Relaxed structures: Na3InF6

In Na3InF6, every Na atom was replaced by Li or K. Each began in the structure of Na3InF6, and the atoms and the lattice relaxed within its symmetry.

Li3InF6 (Fm-3m), unstable to distortion according to a learned potential, relaxed in r2SCAN (VASP):
{"group": "Fm-3m", "cell": {"a": 7.946}, "sites": [["F", "24e", 0, 0, 0.2578], ["In", "4a", 0, 0, 0], ["Li", "4b", 0, 0, 0.5], ["Li", "8c", 0.25, 0.25, 0.25]]}

Li3InF6 (Fm-3m), unstable to distortion according to a learned potential, relaxed in PBEsol (VASP):
{"group": "Fm-3m", "cell": {"a": 7.967}, "sites": [["F", "24e", 0, 0, 0.2575], ["In", "4a", 0, 0, 0], ["Li", "4b", 0, 0, 0.5], ["Li", "8c", 0.25, 0.25, 0.25]]}

K3InF6 (Fm-3m), unstable to distortion according to a learned potential, relaxed in r2SCAN (VASP):
{"group": "Fm-3m", "cell": {"a": 9.061}, "sites": [["F", "24e", 0, 0, 0.2285], ["In", "4a", 0, 0, 0], ["K", "4b", 0, 0, 0.5], ["K", "8c", 0.25, 0.25, 0.25]]}

K3InF6 (Fm-3m), unstable to distortion according to a learned potential, relaxed in PBEsol (VASP):
{"group": "Fm-3m", "cell": {"a": 9.07}, "sites": [["F", "24e", 0, 0, 0.2288], ["In", "4a", 0, 0, 0], ["K", "4b", 0, 0, 0.5], ["K", "8c", 0.25, 0.25, 0.25]]}
